Crystal record: MnZnC2O6 (R-3)

This crystal was modelled from CdCO3 (R-3c) by replacing 50% of the Cd by Zn in an ordered pattern, then replacing Cd by Mn.

How was it computed?
Structure relaxed by r2SCAN in the program VASP. Relaxed separately: PBEsol (VASP) and the machine-learned potential MACE-MPA-0.

Computing times, on virtual CPUs of a shared server
Method | k-points | One run
r2SCAN (VASP) | 6×6×6 | not given
r2SCAN (GPAW) | 6×6×6 | 8.9 min on 8 CPUs
PBEsol (VASP) | 6×6×6 | not given
MS2 (GPAW) | 6×6×6 | 9.4 min on 8 CPUs
MACE-MPA-0 | n/a | under 1 s on 1 CPU
One run is the wall time to compute the 10-atom cell from scratch, at fixed geometry with those k-points, plus any analysis of its bands, orbitals and charges, which differs between methods.

The formation energy's elemental references include diamond-cubic C and antiferromagnetic fcc Mn. Bulk MnZnC2O6 was computed with parallel spins. At its relaxed geometry under PBEsol, one antiparallel start ends within 15 meV per magnetic atom, so the true order is left open.

Where are the atoms?
The crystal is trigonal, R-3 (No. 148, hexagonal axes), with a = 4.717 Å, c = 15.262 Å. Its sites are C 6c (0, 0, 0.2471); O 18f (0.3967, 0.0562, 0.0856); Zn 3b (0, 0, 1/2); Mn 3a (0, 0, 0).

What does the calculation predict?
Property | Method and value
Band gap (eV) | r2SCAN gives 3.25, PBEsol gives 2.06
Formation energy (eV/atom) | r2SCAN gives −1.689, PBEsol gives −1.486
Spin moment per atom (μB) | r2SCAN gives 0.50, PBEsol gives 0.50
Volume per atom (Å³) | r2SCAN gives 9.80, PBEsol gives 9.71, MACE-MPA-0 gives 10.45
Bulk modulus (GPa) | PBEsol gives 121, MACE-MPA-0 gives 108
Harmonic-mean electron mass (m_e) | r2SCAN gives 1.109, PBEsol gives 1.638

In r2SCAN the valence edge is mainly Mn d and O p; the conduction edge is mainly C p and Zn s. In GPAW, r2SCAN gives a harmonic-mean electron mass of 0.991 m_e.

What is known of its stability?
At 0 K, PBEsol finds no imaginary vibration at the zone centre.